Triclinic TaNb3Sn2O12 from first principles

This crystal was built from Ta2SnO6 (Cc) by replacing 75% of the Ta by Nb in an ordered pattern.

Method
HSE06: hybrid DFT (our DFT code), gave the structure
r2SCAN: meta-GGA DFT (our DFT code), relaxed for itself
PBEsol0+SOC: hybrid DFT (our DFT code), relaxed for itself

Computing times, on virtual CPUs of a shared AMD EPYC server
Method | k-points | One run
HSE06 (our DFT code) | 5×5×4 | 3.2 min on 4 CPUs
r2SCAN (our DFT code) | 5×5×4 | 2.9 min on 1 CPU
r2SCAN+D3(BJ) (our DFT code) | 5×5×4 | 96 s on 1 CPU
TASK (GPAW) | 5×5×4 | not given
PBEsol0+SOC (our DFT code) | 3×3×3 | 3.1 min on 12 CPUs
One run is the wall time to compute the 18-atom cell from scratch, at fixed geometry with those k-points, plus any analysis of its bands, orbitals and charges, which differs between methods. Semilocal runs correct the energies, forces and stresses of PBEsol0+SOC (our DFT code) for a coarse k-mesh, and a single run's time leaves them out.

The PBEsol0+SOC k-mesh misses a band edge, which was reached by a step of 0.15 eV along the r2SCAN bands. PBEsol0 is a global hybrid on PBEsol.

Structure
The crystal is triclinic (P1). Its primitive cell in extended XYZ format, in Å:
18
Lattice="8.5963 -2.4401 -0.014 8.5937 2.4308 -0.022 -0.1498 -0.0091 5.5814" pbc="T T T"
O 9.805 -2.049 1.849
O 9.728 2.032 4.644
O 10.961 -0.186 3.661
O 11.041 0.173 0.868
O 3.757 0.284 0.503
O 3.666 -0.287 3.292
O 13.361 -0.293 2.12
O 13.282 0.259 4.914
O 5.989 0.153 4.554
O 6.066 -0.183 1.768
O 7.301 2.032 0.792
O 7.227 -2.051 3.58
Sn 8.403 -1.345 5.478
Sn 8.483 1.316 2.654
Nb 11.442 -1.275 2.273
Nb 11.353 1.237 5.051
Nb 5.582 -1.246 3.174
Ta 5.612 1.259 0.382

Stability
At 0 K, PBEsol in our DFT code finds no imaginary vibration at the zone centre.

Properties
Band gap (eV): HSE06 gives 2.72, r2SCAN gives 2.00, PBEsol0+SOC gives 3.29
Formation energy (eV/atom): HSE06 gives −2.468, r2SCAN gives −2.627
Volume per atom (Å³): HSE06 gives 12.98, r2SCAN gives 13.01, PBEsol0+SOC gives 12.61
Harmonic-mean hole mass (m_e): r2SCAN gives 1.02

In HSE06 the gap is indirect.